Crystal record: Eu2NiSi12 (P4/nbm)

The starting structure is that of Nd2NiGa12 (P4/nbm), with Nd replaced by Eu, and Ga replaced by Si.

Method
VASP relaxed the atoms and the lattice in PBE+U, with PBE PAW potentials (Si, Ni_pv, Eu), a 520 eV cutoff, Gaussian smearing of 0.1 eV, U = 6 eV on Eu f and 4×4×2 k-points along the computed cell's own vectors. The spins are collinear and spin–orbit coupling is left out, so no moment has an orbital part. An atom's moment is the part within a sphere round it, so the atoms' moments needn't add up to the cell's. In a test, a search of spin orders like the one below ended with antiparallel spins for three in four known antiferromagnets, and with parallel ones for seven in eight ferromagnets.

Computing times, on virtual CPUs of a shared Intel Xeon server
Method | k-points | Work | Runs | Total CPU time
PBE+U (VASP) | 4×4×2 | 1 cell of 30 atoms, relaxed | 5 | 15 h
A total includes any relaxation, mostly from another method's geometry, and further runs for band edges, spin states, other properties or references, whose cells and meshes can differ.

The PBE+U formation energy is against the pure elements, each relaxed by the same method, and has no fitted corrections. In a test on known compounds, such values lay typically 0.05 eV per atom from measured enthalpies, and over 0.18 in one case of ten. It doesn't show whether the crystal is stable against other compounds.

Structure
The crystal is tetragonal, P4/nbm (No. 125, origin choice 1), with a = 6.131 Å, c = 13.970 Å. These and the sites are of the conventional cell, and the computed one has 30 atoms.

Element | Site | Position | Spin moment in PBE+U (μB)
Si | 8m | 0.1516, 0.3484, 0.4362 | 0.00
Si | 8m | 0.2501, 0.2499, 0.0861 | −0.01
Si | 4g | 0, 0, 0.3583 | 0.00
Si | 4g | 0, 0, 0.1751 | −0.01
Ni | 2c | 0, 1/2, 0 | 0.04
Eu | 4h | 0, 1/2, 0.2420 | 6.70

Results
Property | Method and value
Net spin moment of the 30-atom cell | PBE+U gives 28.16 μB
Formation energy | PBE+U gives −0.016 eV/atom
Volume | PBE+U gives 17.50 Å³ per atom

In PBE+U the state given has parallel spins, and no gap or one of under 0.1 eV. Its spins started with sizes of 1.5 μB on Ni and 7 μB on Eu. The crystal was first relaxed from a start with the spin of Eu opposed to those of the 3d metals, and two other patterns of signs were then tried at that geometry. The first state is the one given. The nearest other had antiparallel spins that cancel, and lay 5 meV per atom of Eu above it. So small a difference leaves the true order open. The relaxation kept the symmetry of the atoms and their starting spins. Any distortions of under 0.02 Å were then averaged out.